Relaxed structures: RuNiAl12

One point defect at a time was put into RuNiAl12: Al vacancy (next to 10 Al and 1 Ni); Al vacancy (next to 10 Al and 1 Ru); Ru-on-Al antisite (next to 10 Al and 1 Ru). The perfect cell has 42 atoms. Its lattice was held, and the atoms relaxed.

A neutral Al vacancy (next to 10 Al and 1 Ni) in RuNiAl12 (Amm2), 42-atom cell, relaxed in r2SCAN:
41
Lattice="0 -7.4676 0 -8.7653 0 0 0 -3.7338 -9.7535" pbc="T T T"
Al -6.504 -8.827 -9.57
Ni -4.332 -7.468 -9.56
Al -6.504 -6.108 -9.57
Al -1.583 -3.734 -8.973
Al -7.549 -3.734 -8.892
Al -4.237 -9.842 -8.42
Al -4.237 -5.093 -8.42
Al -0.14 -8.818 -7.818
Al -0.14 -6.117 -7.818
Al -2.791 -7.468 -7.662
Al -5.468 -7.468 -7.329
Ru -0.081 -3.734 -6.769
Al -6.552 -9.832 -6.624
Al -6.552 -5.103 -6.624
Al -2.248 -9.865 -6.476
Al -2.248 -5.07 -6.476
Ni -4.373 -3.734 -6.274
Al -7.596 -7.468 -5.71
Al -1.612 -7.468 -5.378
Al -4.334 -8.831 -5.111
Al -4.334 -6.104 -5.111
Al -0.029 -5.085 -4.57
Al -0.029 -2.382 -4.57
Al -5.807 -3.734 -4.32
Al -3.127 -3.734 -4.104
Ru -0.009 -7.468 -3.472
Al -6.564 -6.143 -3.324
Al -6.564 -1.325 -3.324
Ni -4.458 -7.468 -3.036
Al -2.262 -6.127 -2.988
Al -2.262 -1.341 -2.988
Al -1.124 -3.734 -2.416
Al -7.182 -3.734 -2.174
Al -4.519 -5.104 -1.923
Al -4.519 -2.364 -1.923
Al -8.695 -6.119 -1.283
Al -8.695 -1.348 -1.283
Al -5.437 -7.468 -0.8
Al -2.233 -5.108 -0.278
Al -2.233 -2.359 -0.278
Ru -8.697 -3.734 -0.22

A neutral Al vacancy (next to 10 Al and 1 Ni) in RuNiAl12 (Amm2), 42-atom cell, relaxed in PBEsol:
41
Lattice="0 -7.4607 0 -8.7107 0 0 0 -3.7303 -9.8831" pbc="T T T"
Al -6.459 -8.816 -9.654
Ni -4.302 -7.461 -9.681
Al -6.459 -6.105 -9.654
Al -1.584 -3.73 -9.097
Al -7.5 -3.73 -9.007
Al -4.188 -9.84 -8.544
Al -4.188 -5.082 -8.544
Al -0.14 -8.812 -7.937
Al -0.14 -6.109 -7.937
Al -2.717 -7.461 -7.811
Al -5.404 -7.461 -7.411
Ru -0.086 -3.73 -6.869
Al -6.508 -9.823 -6.742
Al -6.508 -5.098 -6.742
Al -2.246 -9.85 -6.558
Al -2.246 -5.072 -6.558
Ni -4.354 -3.73 -6.365
Al -7.562 -7.461 -5.789
Al -1.673 -7.461 -5.408
Al -4.326 -8.827 -5.159
Al -4.326 -6.095 -5.159
Al -0.051 -5.086 -4.652
Al -0.051 -2.374 -4.652
Al -5.825 -3.73 -4.416
Al -3.123 -3.73 -4.151
Ru -0.017 -7.461 -3.523
Al -6.53 -6.133 -3.369
Al -6.53 -1.327 -3.369
Ni -4.434 -7.461 -3.072
Al -2.25 -6.125 -2.986
Al -2.25 -1.336 -2.986
Al -1.087 -3.73 -2.461
Al -7.073 -3.73 -2.155
Al -4.5 -5.097 -1.93
Al -4.5 -2.363 -1.93
Al -8.604 -6.117 -1.308
Al -8.604 -1.344 -1.308
Al -5.399 -7.461 -0.815
Al -2.217 -5.109 -0.316
Al -2.217 -2.352 -0.316
Ru -8.639 -3.73 -0.228

A neutral Al vacancy (next to 10 Al and 1 Ru) in RuNiAl12 (Amm2), 42-atom cell, relaxed in r2SCAN:
41
Lattice="0 -7.4676 0 -8.7653 0 0 0 -3.7338 -9.7535" pbc="T T T"
Al -2.251 -8.833 -9.647
Al -2.251 -6.103 -9.647
Ni -4.465 -7.468 -9.473
Al -1.14 -3.734 -8.935
Al -7.143 -3.734 -8.65
Al -4.523 -9.835 -8.373
Al -4.523 -5.1 -8.373
Al -8.611 -8.802 -7.789
Al -8.611 -6.133 -7.789
Al -3.181 -7.468 -7.381
Al -5.91 -7.468 -7.265
Al -2.197 -9.838 -6.708
Al -2.197 -5.098 -6.708
Ru -8.734 -3.734 -6.719
Ni -4.321 -3.734 -6.292
Al -6.551 -9.842 -6.247
Al -6.551 -5.093 -6.247
Al -1.125 -7.468 -5.669
Al -4.271 -8.849 -5.181
Al -4.271 -6.086 -5.181
Al -0.112 -5.089 -4.533
Al -0.112 -2.379 -4.533
Al -2.849 -3.734 -4.353
Al -5.488 -3.734 -4.094
Al -6.572 -8.805 -3.57
Al -6.572 -6.131 -3.57
Ru -0.04 -7.468 -3.44
Al -2.241 -6.144 -3.199
Al -2.241 -1.323 -3.199
Ni -4.381 -7.468 -3.075
Al -7.476 -3.734 -2.412
Al -1.465 -3.734 -2.224
Al -4.43 -5.113 -1.899
Al -4.43 -2.355 -1.899
Al -8.738 -6.123 -1.308
Al -8.738 -1.344 -1.308
Al -5.989 -7.468 -1.218
Al -3.269 -7.468 -0.813
Ru -8.753 -3.734 -0.249
Al -6.549 -5.075 -0.049
Al -6.549 -2.393 -0.049

A neutral Al vacancy (next to 10 Al and 1 Ru) in RuNiAl12 (Amm2), 42-atom cell, relaxed in PBEsol:
41
Lattice="0 -7.4607 0 -8.7107 0 0 0 -3.7303 -9.8831" pbc="T T T"
Al -2.243 -8.824 -9.734
Al -2.243 -6.097 -9.734
Ni -4.44 -7.461 -9.58
Al -1.116 -3.73 -9.056
Al -7.055 -3.73 -8.741
Al -4.507 -9.828 -8.469
Al -4.507 -5.094 -8.469
Al -8.535 -8.793 -7.899
Al -8.535 -6.129 -7.899
Al -3.157 -7.461 -7.47
Al -5.891 -7.461 -7.348
Al -2.178 -9.828 -6.83
Al -2.178 -5.093 -6.83
Ru -8.675 -3.73 -6.812
Ni -4.291 -3.73 -6.373
Al -6.506 -9.833 -6.299
Al -6.506 -5.089 -6.299
Al -1.087 -7.461 -5.744
Al -4.212 -8.833 -5.254
Al -4.212 -6.088 -5.254
Al -0.11 -5.084 -4.603
Al -0.11 -2.377 -4.603
Al -2.77 -3.73 -4.464
Al -5.423 -3.73 -4.13
Al -6.518 -8.794 -3.656
Al -6.518 -6.128 -3.656
Ru -0.036 -7.461 -3.479
Al -2.234 -6.136 -3.241
Al -2.234 -1.324 -3.241
Ni -4.355 -7.461 -3.121
Al -7.455 -3.73 -2.455
Al -1.541 -3.73 -2.206
Al -4.405 -5.108 -1.904
Al -4.405 -2.353 -1.904
Al -6.014 -7.461 -1.286
Al -0.008 -6.11 -1.337
Al -0.008 -1.351 -1.337
Al -3.265 -7.461 -0.819
Ru -8.708 -3.73 -0.256
Al -6.512 -5.075 -0.059
Al -6.512 -2.386 -0.059

A neutral Ru-on-Al antisite (next to 10 Al and 1 Ru) in RuNiAl12 (Amm2), 42-atom cell, relaxed in r2SCAN:
42
Lattice="0 -7.4676 0 -8.7653 0 0 0 -3.7338 -9.7535" pbc="T T T"
Al -2.25 -8.835 -9.704
Al -2.25 -6.1 -9.704
Ni -4.429 -7.468 -9.511
Al -1.15 -3.734 -8.934
Al -7.169 -3.734 -8.653
Al -4.503 -9.828 -8.325
Al -4.503 -5.107 -8.325
Al -8.609 -8.791 -7.745
Al -8.609 -6.144 -7.745
Al -5.7 -7.468 -7.376
Al -3.091 -7.468 -7.43
Al -2.197 -9.855 -6.696
Al -2.197 -5.08 -6.696
Ru -0.004 -3.734 -6.73
Al -6.566 -9.816 -6.279
Al -6.566 -5.119 -6.279
Ni -4.309 -3.734 -6.245
Ru -7.542 -7.468 -5.809
Al -1.321 -7.468 -5.522
Al -4.21 -8.834 -5.152
Al -4.21 -6.101 -5.152
Al -0.111 -5.143 -4.595
Al -0.111 -2.325 -4.595
Al -2.842 -3.734 -4.305
Al -5.485 -3.734 -4.106
Al -6.562 -8.784 -3.633
Al -6.562 -6.152 -3.633
Ru -0.078 -7.468 -3.328
Al -2.235 -6.135 -3.089
Al -2.235 -1.332 -3.089
Ni -4.382 -7.468 -3.025
Al -7.473 -3.734 -2.444
Al -1.386 -3.734 -2.244
Al -4.454 -5.115 -1.91
Al -4.454 -2.353 -1.91
Al -6.099 -7.468 -1.291
Al -8.734 -6.114 -1.249
Al -8.734 -1.353 -1.249
Al -3.346 -7.468 -0.758
Ru -8.733 -3.734 -0.226
Al -6.528 -5.076 -0.067
Al -6.528 -2.392 -0.067

A neutral Ru-on-Al antisite (next to 10 Al and 1 Ru) in RuNiAl12 (Amm2), 42-atom cell, relaxed in PBEsol:
42
Lattice="0 -7.4607 0 -8.7107 0 0 0 -3.7303 -9.8831" pbc="T T T"
Al -2.242 -8.828 -9.78
Al -2.242 -6.093 -9.78
Ni -4.41 -7.461 -9.619
Al -1.119 -3.73 -9.053
Al -7.077 -3.73 -8.746
Al -4.491 -9.827 -8.429
Al -4.491 -5.094 -8.429
Al -8.534 -8.78 -7.853
Al -8.534 -6.141 -7.853
Al -5.684 -7.461 -7.478
Al -3.074 -7.461 -7.521
Al -2.178 -9.845 -6.826
Al -2.178 -5.076 -6.826
Ru -8.701 -3.73 -6.821
Al -6.511 -9.81 -6.33
Al -6.511 -5.111 -6.33
Ni -4.276 -3.73 -6.324
Ru -7.511 -7.461 -5.888
Al -1.324 -7.461 -5.584
Al -4.146 -8.821 -5.223
Al -4.146 -6.101 -5.223
Al -0.104 -5.147 -4.671
Al -0.104 -2.314 -4.671
Al -2.748 -3.73 -4.427
Al -5.418 -3.73 -4.136
Al -6.501 -8.772 -3.715
Al -6.501 -6.15 -3.715
Ru -0.062 -7.461 -3.371
Ni -4.355 -7.461 -3.064
Al -2.224 -6.128 -3.135
Al -2.224 -1.332 -3.135
Al -7.468 -3.73 -2.49
Al -1.475 -3.73 -2.213
Al -4.426 -5.11 -1.909
Al -4.426 -2.351 -1.909
Al -6.121 -7.461 -1.355
Al -0.006 -6.101 -1.28
Al -0.006 -1.359 -1.28
Al -3.331 -7.461 -0.768
Ru -8.691 -3.73 -0.229
Al -6.497 -5.076 -0.079
Al -6.497 -2.385 -0.079
